Relaxed structures: NbRh

Films of NbRh with (010) faces were cut to different thicknesses. Each has the bulk's composition, and bare surfaces. The in-plane lattice was held at the bulk's, and all atoms relaxed.

NbRh (P21/m), relaxed in r2SCAN (our DFT code):
{"group": "P2_1/m", "cell": {"a": 2.823, "b": 4.606, "c": 4.906, "beta": 96.65}, "sites": [["Nb", "2e", 0.0933, 0.25, 0.3081], ["Rh", "2e", 0.4775, 0.25, 0.8188]]}

NbRh (P21/m), relaxed in PBEsol (GPAW):
{"group": "P2_1/m", "cell": {"a": 2.803, "b": 4.557, "c": 4.871, "beta": 94.94}, "sites": [["Nb", "2e", 0.0815, 0.25, 0.3126], ["Rh", "2e", 0.4905, 0.25, 0.8204]]}

The (010) surface of NbRh (P21/m), 6.8 Å film, relaxed in r2SCAN (our DFT code):
6
Lattice="4.9058 -0.0617 0 -0.2927 2.8076 0 0 0 17.5416" pbc="T T F"
Nb 3.144 2.538 6.508
Rh 0.774 1.47 6.563
Nb 1.426 0.171 8.771
Rh 3.797 1.249 8.771
Rh 0.774 1.47 10.979
Nb 3.144 2.538 11.033

The (010) surface of NbRh (P21/m), 6.8 Å film, relaxed in PBEsol (GPAW):
6
Lattice="4.8716 0.0121 0 -0.2486 2.7924 0 0 0 17.5416" pbc="T T F"
Rh 0.781 1.358 6.567
Nb 3.104 2.666 6.591
Nb 1.497 0.11 8.771
Rh 3.844 1.439 8.771
Rh 0.781 1.358 10.974
Nb 3.104 2.666 10.951

The (010) surface of NbRh (P21/m), 9.1 Å film, relaxed in r2SCAN (our DFT code):
8
Lattice="4.9058 -0.0617 0 -0.2927 2.8076 0 0 0 19.8124" pbc="T T F"
Rh 0.904 1.576 6.525
Nb 3.285 2.634 6.498
Nb 1.491 0.252 8.738
Rh 3.886 1.3 8.753
Rh 0.727 1.446 11.06
Nb 3.122 2.494 11.074
Nb 1.328 0.112 13.314
Rh 3.709 1.17 13.287

The (010) surface of NbRh (P21/m), 9.1 Å film, relaxed in PBEsol (GPAW):
8
Lattice="4.8716 0.0121 0 -0.2486 2.7924 0 0 0 19.8124" pbc="T T F"
Nb 3.254 2.747 6.545
Rh 0.884 1.529 6.562
Nb 1.51 0.21 8.769
Rh 3.882 1.408 8.758
Nb 3.113 2.595 11.044
Rh 0.741 1.396 11.055
Nb 1.369 0.058 13.268
Rh 3.739 1.275 13.25

The (010) surface of NbRh (P21/m), 11.4 Å film, relaxed in r2SCAN (our DFT code):
10
Lattice="4.9058 -0.0617 0 -0.2927 2.8076 0 0 0 22.0833" pbc="T T F"
Rh 0.838 1.51 6.518
Nb 3.218 2.583 6.489
Nb 1.418 0.199 8.74
Rh 3.819 1.253 8.732
Rh 0.656 1.402 11.042
Nb 3.041 2.433 11.042
Nb 1.418 0.199 13.343
Rh 3.819 1.253 13.352
Rh 0.838 1.51 15.565
Nb 3.218 2.583 15.594

The (010) surface of NbRh (P21/m), 11.4 Å film, relaxed in PBEsol (GPAW):
10
Lattice="4.8716 0.0121 0 -0.2486 2.7924 0 0 0 22.0833" pbc="T T F"
Nb 3.229 2.68 6.528
Rh 0.854 1.499 6.559
Rh 3.814 1.334 8.746
Nb 1.437 0.165 8.776
Rh 0.659 1.353 11.042
Nb 3.032 2.496 11.042
Nb 1.437 0.165 13.308
Rh 3.814 1.334 13.338
Rh 0.854 1.499 15.524
Nb 3.229 2.68 15.555

The (010) surface of NbRh (P21/m), 13.6 Å film, relaxed in r2SCAN (our DFT code):
12
Lattice="4.9058 -0.0617 0 -0.2927 2.8076 0 0 0 24.3541" pbc="T T F"
Rh 0.896 1.572 6.503
Nb 3.278 2.636 6.473
Nb 1.483 0.246 8.723
Rh 3.874 1.304 8.72
Rh 0.724 1.45 11.014
Nb 3.117 2.491 11.046
Nb 1.496 0.255 13.308
Rh 3.889 1.295 13.34
Rh 0.739 1.442 15.634
Nb 3.131 2.5 15.631
Nb 1.335 0.109 17.881
Rh 3.718 1.174 17.851

The (010) surface of NbRh (P21/m), 13.6 Å film, relaxed in PBEsol (GPAW):
12
Lattice="4.8716 0.0121 0 -0.2486 2.7924 0 0 0 24.3541" pbc="T T F"
Nb 3.287 2.745 6.525
Rh 0.911 1.559 6.555
Rh 3.865 1.392 8.748
Nb 1.499 0.215 8.767
Rh 0.731 1.412 11.021
Nb 3.108 2.565 11.063
Nb 1.515 0.24 13.291
Rh 3.892 1.393 13.333
Rh 0.758 1.413 15.606
Nb 3.124 2.59 15.587
Nb 1.336 0.06 17.829
Rh 3.712 1.246 17.799
